Relaxed structures: IrCo5Ni4

The amount of Pd in IrCo5Ni4 was varied, by putting it in place of one Ni atom (site 2 of 4) in cells of 30 and 10 atoms. In each cell the atoms and the lattice relaxed.

IrCo5Ni4 (P3m1), spin-polarized, relaxed in BEEF-vdW (VASP):
{"group": "P3m1", "cell": {"a": 2.563, "c": 20.385}, "sites": [["Co", "1a", 0, 0, 0.1488], ["Co", "1a", 0, 0, 0.953], ["Co", "1c", "2/3", "1/3", 0.0494], ["Co", "1c", "2/3", "1/3", 0.2452], ["Co", "1c", "2/3", "1/3", 0.6567], ["Ir", "1a", 0, 0, 0.5513], ["Ni", "1a", 0, 0, 0.3432], ["Ni", "1a", 0, 0, 0.7543], ["Ni", "1c", "2/3", "1/3", 0.4433], ["Ni", "1c", "2/3", "1/3", 0.8548]]}

IrCo5Ni4 (P3m1), spin-polarized, relaxed in optB88-vdW (SIESTA):
{"group": "P3m1", "cell": {"a": 2.557, "c": 20.234}, "sites": [["Co", "1a", 0, 0, 0.1484], ["Co", "1a", 0, 0, 0.9529], ["Co", "1c", "2/3", "1/3", 0.0496], ["Co", "1c", "2/3", "1/3", 0.2452], ["Co", "1c", "2/3", "1/3", 0.6569], ["Ir", "1a", 0, 0, 0.5511], ["Ni", "1a", 0, 0, 0.3433], ["Ni", "1a", 0, 0, 0.7545], ["Ni", "1c", "2/3", "1/3", 0.4432], ["Ni", "1c", "2/3", "1/3", 0.8548]]}

Pd substituting for Ni (site 2 of 4) in IrCo5Ni4 (P3m1), 8.33% Pd, spin-polarized, relaxed in PBEsol (VASP):
{"group": "P31m", "cell": {"a": 4.378, "c": 20.063}, "sites": [["Co", "1a", 0, 0, 0.0485], ["Co", "1a", 0, 0, 0.2434], ["Co", "1a", 0, 0, 0.6598], ["Co", "2b", "1/3", "2/3", 0.0486], ["Co", "2b", "1/3", "2/3", 0.2425], ["Co", "2b", "1/3", "2/3", 0.6597], ["Co", "3c", 0, 0.3328, 0.1469], ["Co", "3c", 0, 0.3334, 0.9528], ["Ir", "3c", 0, 0.3343, 0.555], ["Ni", "1a", 0, 0, 0.8556], ["Ni", "2b", "1/3", "2/3", 0.4437], ["Ni", "2b", "1/3", "2/3", 0.8556], ["Ni", "3c", 0, 0.3334, 0.7563], ["Ni", "3c", 0, 0.3417, 0.3395], ["Pd", "1a", 0, 0, 0.441]]}

Pd substituting for Ni (site 2 of 4) in IrCo5Ni4 (P3m1), 8.33% Pd, spin-polarized, relaxed in BEEF-vdW (VASP):
{"group": "P31m", "cell": {"a": 4.459, "c": 20.501}, "sites": [["Co", "1a", 0, 0, 0.0483], ["Co", "1a", 0, 0, 0.2433], ["Co", "1a", 0, 0, 0.6593], ["Co", "2b", "1/3", "2/3", 0.0485], ["Co", "2b", "1/3", "2/3", 0.2423], ["Co", "2b", "1/3", "2/3", 0.6592], ["Co", "3c", 0, 0.3327, 0.1471], ["Co", "3c", 0, 0.3334, 0.953], ["Ir", "3c", 0, 0.3344, 0.5552], ["Ni", "1a", 0, 0, 0.8556], ["Ni", "2b", "1/3", "2/3", 0.4442], ["Ni", "2b", "1/3", "2/3", 0.8556], ["Ni", "3c", 0, 0.3333, 0.756], ["Ni", "3c", 0, 0.342, 0.3396], ["Pd", "1a", 0, 0, 0.4412]]}

Pd substituting for Ni (site 2 of 4) in IrCo5Ni4 (P3m1), 25% Pd, spin-polarized, relaxed in PBEsol (VASP):
10
Lattice="2.5514 0 0 -1.2757 2.2096 0 0 0 20.2477" pbc="T T T"
Co 1.276 0.737 0.955
Co 0 0 2.92
Co 1.276 0.737 4.834
Ni 0 0 6.756
Pd 1.276 0.737 8.943
Ir 0 0 11.364
Co 1.276 0.737 13.447
Ni 0 0 15.373
Ni 1.276 0.737 17.353
Co 0 0 19.293

Pd substituting for Ni (site 2 of 4) in IrCo5Ni4 (P3m1), 25% Pd, spin-polarized, relaxed in BEEF-vdW (VASP):
10
Lattice="2.5986 0 0 -1.2993 2.2505 0 0 0 20.696" pbc="T T T"
Co 1.299 0.75 0.975
Co 0 0 2.987
Co 1.299 0.75 4.938
Ni 0 0 6.905
Pd 1.299 0.75 9.145
Ir 0 0 11.626
Co 1.299 0.75 13.735
Ni 0 0 15.707
Ni 1.299 0.75 17.738
Co 0 0 19.723

Pd substituting for Ni (site 2 of 4) in IrCo5Ni4 (P3m1), 25% Pd, spin-polarized, relaxed in optB88-vdW (SIESTA):
10
Lattice="2.5937 0 0 -1.2969 2.2462 0 0 0 20.5203" pbc="T T T"
Co 1.297 0.749 0.969
Co 0 0 2.954
Co 1.297 0.749 4.897
Ni 0 0 6.848
Pd 1.297 0.749 9.071
Ir 0 0 11.526
Co 1.297 0.749 13.62
Ni 0 0 15.58
Ni 1.297 0.749 17.583
Co 0 0 19.552
